Relaxed structures: PbTiSe3

The amount of Nb in PbTiSe3 was varied, by putting it in place of one Ti atom in cells of 35 and 20 atoms. In each cell the atoms and the lattice relaxed.

Nb substituting for Ti in PbTiSe3 (R3m), 14.3% Nb, relaxed in rev-vdW-DF2 (VASP):
{"group": "R3", "cell": {"a": 9.877, "c": 30.976}, "sites": [["Nb", "3a", 0, 0, 0.1162], ["Pb", "3a", 0, 0, 0.3092], ["Pb", "9b", 0.0473, 0.8096, 0.975], ["Pb", "9b", 0.1437, 0.4286, 0.3085], ["Se", "3a", 0, 0, 0.4948], ["Se", "3a", 0, 0, 0.7334], ["Se", "3a", 0, 0, 0.9191], ["Se", "9b", 0.0469, 0.8083, 0.4003], ["Se", "9b", 0.0477, 0.8079, 0.1628], ["Se", "9b", 0.0482, 0.81, 0.586], ["Se", "9b", 0.1416, 0.4276, 0.7325], ["Se", "9b", 0.143, 0.4281, 0.4948], ["Se", "9b", 0.1433, 0.4293, 0.9196], ["Ti", "9b", 0.0511, 0.8129, 0.7818], ["Ti", "9b", 0.1436, 0.4295, 0.1146]]}

Nb substituting for Ti in PbTiSe3 (R3m), 25% Nb, relaxed in rev-vdW-DF2 (VASP):
{"group": "R3m", "cell": {"a": 7.448, "c": 31.171}, "sites": [["Nb", "3a", 0, 0, 0.0984], ["Pb", "3a", 0, 0, 0.9064], ["Pb", "9b", 0.1668, 0.3335, 0.2393], ["Se", "3a", 0, 0, 0.2948], ["Se", "3a", 0, 0, 0.4803], ["Se", "3a", 0, 0, 0.7195], ["Se", "9b", 0.0006, 0.5003, 0.295], ["Se", "9b", 0.0022, 0.5011, 0.4815], ["Se", "9b", 0.1682, 0.3365, 0.0516], ["Ti", "9b", 0.1675, 0.3349, 0.4328]]}
